Cs4Rb4TeSe3 (I4mm)

Cs4Rb4TeSe3 was built from CsRbTe (P4/nmm) by replacing 75% of the Te by Se in an ordered pattern.

Method
We optimised the atoms and lattice with plane-wave r2SCAN in VASP, keeping the symmetry. We then ran G0W0@HSE06 (VASP) on the result. For comparison we relaxed it with PBEsol (GPAW).

Computing times, on virtual CPUs of a shared AMD EPYC server
Method | k-points | One run
r2SCAN (VASP) | 3×3×3 | not given
PBEsol (GPAW) | 3×3×3 | 3.2 min on 2 CPUs
HSE06 (VASP) | 2×2×2 | not given
G0W0@HSE06 (VASP) | 1×1×1 | not given
evGW0@r2SCAN (VASP) | 1×1×1 | not given
One run is the wall time to compute the 12-atom cell from scratch, at fixed geometry with those k-points, plus any analysis of its bands, orbitals and charges, which differs between methods.

The G0W0@HSE06 gap is rough, as its basis and k-mesh aren't fully converged. Spin-orbit coupling is left out of the properties listed below, though the crystal holds Te.

Structure
data_Cs4Rb4TeSe3
_symmetry_space_group_name_H-M 'I4mm'
_symmetry_Int_Tables_number 107
_cell_length_a 8.38
_cell_length_b 8.38
_cell_length_c 16.739
_cell_angle_alpha 90
_cell_angle_beta 90
_cell_angle_gamma 90
loop_
_atom_site_label
_atom_site_fract_x
_atom_site_fract_y
_atom_site_fract_z
Rb1 0.2574 0.2574 0.497
Se1 0 0.5 0.3818
Te1 0 0 0.6175
Se2 0 0 0.1178
Cs1 0.243 0.243 0.2533

Stability
At 0 K, PBEsol finds no imaginary vibration at the zone centre. Its r2SCAN energy of mixing from CsRbTe and CsRbSe in the P4/nmm structure is +5 meV/atom.

Properties
Property | Method and value
Band gap (eV) | r2SCAN gives 2.18, G0W0@HSE06 gives 3.36, PBEsol gives 1.84
Formation energy (eV/atom) | r2SCAN gives −1.255, PBEsol gives −1.053
Volume per atom (Å³) | r2SCAN gives 48.98, PBEsol gives 46.64
Bulk modulus (GPa) | r2SCAN gives 14, PBEsol gives 14

In r2SCAN the gap is direct in this ordered cell; the valence edge is mainly Se p; the conduction edge is mainly Cs s, Se s and Rb s. The self-consistent evGW0@r2SCAN in the program VASP gives a band gap of 3.18 eV.